Relaxed structures: InGaAl2O6

Hydrostatic pressure was applied to InGaAl2O6. The atoms and the lattice relaxed at each pressure.

InGaAl2O6 (R3), at 2 GPa, relaxed in PBE (Quantum ESPRESSO):
{"group": "R3", "cell": {"a": 5.066, "c": 13.516}, "sites": [["Al", "3a", 0, 0, 0.6482], ["Al", "3a", 0, 0, 0.8553], ["Ga", "3a", 0, 0, 0.3515], ["In", "3a", 0, 0, 0.137], ["O", "9b", 0.0102, 0.673, 0.9201], ["O", "9b", 0.0682, 0.3699, 0.4159]]}

InGaAl2O6 (R3), at 4 GPa, relaxed in PBE (Quantum ESPRESSO):
{"group": "R3", "cell": {"a": 5.052, "c": 13.461}, "sites": [["Al", "3a", 0, 0, 0.6481], ["Al", "3a", 0, 0, 0.8552], ["Ga", "3a", 0, 0, 0.3513], ["In", "3a", 0, 0, 0.1367], ["O", "9b", 0.0102, 0.6731, 0.9202], ["O", "9b", 0.0686, 0.3698, 0.416]]}

InGaAl2O6 (R3), at 6 GPa, relaxed in PBE (Quantum ESPRESSO):
{"group": "R3", "cell": {"a": 5.038, "c": 13.408}, "sites": [["Al", "3a", 0, 0, 0.1448], ["Al", "3a", 0, 0, 0.3519], ["Ga", "3a", 0, 0, 0.6489], ["In", "3a", 0, 0, 0.8637], ["O", "9b", 0.0037, 0.6601, 0.4131], ["O", "9b", 0.0326, 0.297, 0.2505]]}
